CrIr2Rh (I-4m2)

The starting structure is a calculated one from the Alexandria database (agm003176859).

We optimised the atoms and lattice with plane-wave r2SCAN in our DFT code, keeping the symmetry. We then ran the hybrid HSE06 (our DFT code) on the result. For comparison we relaxed it with PBEsol (our DFT code) and the machine-learned potential MACE-MPA-0.

Computing times, on virtual CPUs of a shared AMD EPYC server
Method | k-points | One run
r2SCAN (our DFT code) | 13×13×13 | 3.3 min on 1 CPU
r2SCAN (VASP) | 13×13×13 | not given
PBEsol (our DFT code) | 13×13×13 | 97 s on 1 CPU
MS0 (VASP) | 13×13×13 | not given
r2SCAN+rVV10 (our DFT code) | 13×13×13 | 3.3 min on 2 CPUs
HSE06 (our DFT code) | 12×12×12 | 2.2 min on 16 CPUs
MACE-MPA-0 | n/a | under 1 s on 1 CPU
PBEsol+DMFT (w2dynamics) | 10×10×10 | not given
One run is the wall time to compute the 4-atom cell from scratch, at fixed geometry with those k-points, plus any analysis of its bands, orbitals and charges, which differs between methods. DMFT's k-points and times are for primitive cells, which can have fewer atoms, and one run covers its bands and all the iterations of its loop.

r2SCAN tends to overstate a metal's moments. HSE06 tends to make a metal's bands too wide and its moments too large, so a GGA is often nearer to measurement. The density of states is a broadened average over interpolated bands, and can be 20% or more from the value at the Fermi level itself. Bulk CrIr2Rh was computed with parallel spins. At its relaxed geometry under PBEsol, the lower of two antiparallel starts ends within 15 meV per magnetic atom, so the true order is left open. That test may not hold for r2SCAN, which finds much larger moments.

data_CrIr2Rh
_symmetry_space_group_name_H-M 'I-4m2'
_symmetry_Int_Tables_number 119
_cell_length_a 3.794
_cell_length_b 3.794
_cell_length_c 7.597
_cell_angle_alpha 90
_cell_angle_beta 90
_cell_angle_gamma 90
loop_
_atom_site_label
_atom_site_fract_x
_atom_site_fract_y
_atom_site_fract_z
Cr1 0 0 0
Rh1 0.5 0 0.25
Ir1 0 0 0.5
Ir2 0 0.5 0.25

Property | r2SCAN | HSE06 | PBEsol | MACE-MPA-0
Formation energy (eV/atom) | −0.143 | n/a | −0.137 | −0.133
Spin moment per atom (μB) | 0.45 | 0.69 | 0.28 | n/a
Volume per atom (Å³) | 13.67 | n/a | 13.31 | 13.91
Bulk modulus (GPa) | n/a | n/a | 324 | 304
Density of states at E_F (states/eV per atom) | 0.89 | 0.61 | 0.91 | n/a
Shear modulus (GPa) | n/a | n/a | 207 | 187
Debye temperature from elasticity (K) | n/a | n/a | 489 | 469
Highest phonon at Γ (cm⁻¹) | n/a | n/a | 234 | 198

It has no band gap in r2SCAN, and the states at the Fermi level are mainly Ir d, Cr d and Rh d. It has none in HSE06 either. Dynamical mean-field theory (PBEsol+DMFT in w2dynamics; U = 4.5 eV and J = 0.7 eV on Cr d; U = 4.5 eV and J = 0.67 eV on Rh d) describes the paramagnet at 600 K. Such results depend on U and J. The paramagnet is a metal whose quasiparticles are damped, so its mass enhancement is rough. It has a mass enhancement of 2.0 and unscreened d moments of up to 1.3 μB.

At 0 K, PBEsol finds no imaginary vibration at the zone centre.